Monoclinic CaInI3 from first principles

This crystal was derived from CaInCl3 (R3m) by replacing Cl by I, then relaxing it anew from a structure of space group P21/m.

The geometry is from r2SCAN+rVV10 (our DFT code, 500 eV cutoff) under symmetry constraints. Single-point runs followed with the hybrid HSE06 (VASP). Values from rVV10 (our DFT code) follow a separate relaxation.

Computing times, on virtual CPUs of a shared AMD EPYC server
Method | k-points | One run
r2SCAN+rVV10 (our DFT code) | 3×6×3 | 50 s on 2 CPUs
r2SCAN+rVV10 (VASP) | 3×6×3 | not given
rVV10 (our DFT code) | 3×6×3 | 58 s on 1 CPU
r2SCAN (GPAW) | 3×6×3 | not given
DD-r2SCANH (VASP) | 2×3×2 | not given
HSE06 (VASP) | 2×4×2 | not given
HSE06+BSE (VASP) | 3×6×3 | not given
One run is the wall time to compute the 10-atom cell from scratch, at fixed geometry with those k-points, plus any analysis of its bands, orbitals and charges, which differs between methods. One run of DD-r2SCANH (VASP) leaves out the run for its permittivity. Semilocal runs correct the energies, forces and stresses of HSE06 (VASP) for a coarse k-mesh, and a single run's time leaves them out. The time of a method with +BSE in its name includes its semilocal bands and screening, but not the run whose gap it borrows.

Spin-orbit coupling is left out of the properties listed below, though the crystal holds I. The formation energy's elemental references include the I2 molecule. The HSE06 k-mesh is coarse, which can put its gap about 0.05 eV off.

Property | r2SCAN+rVV10 | HSE06 | rVV10
Band gap (eV) | 2.97 | 3.37 | 2.50
Formation energy (eV/atom) | −1.521 | n/a | −1.478
Volume per atom (Å³) | 40.84 | n/a | 41.18
Bulk modulus (GPa) | n/a | n/a | 17
Harmonic-mean electron mass (m_e) | 0.670 | 0.613 | 0.586
Harmonic-mean hole mass (m_e) | 0.71 | 0.69 | 0.62

In r2SCAN+rVV10 the gap is indirect; the valence edge is mainly I p and In s. Excitons were added by the Bethe-Salpeter equation (HSE06+BSE, in VASP), on PBEsol bands moved rigidly to the gap of HSE06. The equation's k-mesh and limited bands can put its refractive index 5% off, or 10% near the absorption edge. HSE06's gap is often 1 to 3 eV too narrow in a wide-gap crystal, and about 1 eV in a thin film, which puts the excitons too low by as much, and an index up to 15% too high. In HSE06+BSE, the mean refractive index at 589 nm is 2.56.

At 0 K, rVV10 finds no imaginary vibration at the zone centre. In r2SCAN+rVV10 another structure, of space group Cmcm, lies 28 meV/atom lower.

data_CaInI3
_symmetry_space_group_name_H-M 'P21/m'
_symmetry_Int_Tables_number 11
_cell_length_a 9.204
_cell_length_b 4.572
_cell_length_c 9.776
_cell_angle_alpha 90
_cell_angle_beta 96.84
_cell_angle_gamma 90
loop_
_atom_site_label
_atom_site_fract_x
_atom_site_fract_y
_atom_site_fract_z
I1 0.2955 0.25 0.4546
I2 0.0756 0.25 0.8252
I3 0.3729 0.75 0.1044
Ca1 0.1576 0.25 0.1521
In1 0.6118 0.25 0.3026